Relaxed structures: Ag

Biaxial strain was applied to pure Ag in the (0001) plane. Positive strain is tensile. The atoms and the rest of the lattice relaxed, so that the only stress is the imposed one.

Ag (P63/mmc), -1.5% biaxial strain in the (0001) plane, relaxed in PBEsol (VASP):
{"group": "P6_3/mmc", "cell": {"a": 2.828, "c": 4.738}, "sites": [["Ag", "2c", "1/3", "2/3", 0.25]]}

Ag (P63/mmc), -1.5% biaxial strain in the (0001) plane, relaxed in PBE+D3(BJ) (Quantum ESPRESSO):
{"group": "P6_3/mmc", "cell": {"a": 2.842, "c": 4.765}, "sites": [["Ag", "2c", "1/3", "2/3", 0.25]]}

Ag (P63/mmc), +1.5% biaxial strain in the (0001) plane, relaxed in PBEsol (VASP):
{"group": "P6_3/mmc", "cell": {"a": 2.914, "c": 4.623}, "sites": [["Ag", "2c", "1/3", "2/3", 0.25]]}

Ag (P63/mmc), +1.5% biaxial strain in the (0001) plane, relaxed in PBE+D3(BJ) (Quantum ESPRESSO):
{"group": "P6_3/mmc", "cell": {"a": 2.929, "c": 4.652}, "sites": [["Ag", "2c", "1/3", "2/3", 0.25]]}

Ag (P63/mmc), +3% biaxial strain in the (0001) plane, relaxed in PBEsol (VASP):
{"group": "P6_3/mmc", "cell": {"a": 2.957, "c": 4.572}, "sites": [["Ag", "2c", "1/3", "2/3", 0.25]]}

Ag (P63/mmc), +3% biaxial strain in the (0001) plane, relaxed in PBE+D3(BJ) (Quantum ESPRESSO):
{"group": "P6_3/mmc", "cell": {"a": 2.972, "c": 4.602}, "sites": [["Ag", "2c", "1/3", "2/3", 0.25]]}

Ag (P63/mmc), +3% biaxial strain in the (0001) plane, relaxed in r2SCAN (VASP):
{"group": "P6_3/mmc", "cell": {"a": 2.998, "c": 4.63}, "sites": [["Ag", "2c", "1/3", "2/3", 0.25]]}

Ag (P63/mmc), +3% biaxial strain in the (0001) plane, other dimensions held, relaxed in PBEsol (VASP):
{"group": "P6_3/mmc", "cell": {"a": 2.957, "c": 4.679}, "sites": [["Ag", "2c", "1/3", "2/3", 0.25]]}

Ag (P63/mmc), +3% biaxial strain in the (0001) plane, other dimensions held, relaxed in PBE+D3(BJ) (Quantum ESPRESSO):
{"group": "P6_3/mmc", "cell": {"a": 2.972, "c": 4.706}, "sites": [["Ag", "2c", "1/3", "2/3", 0.25]]}
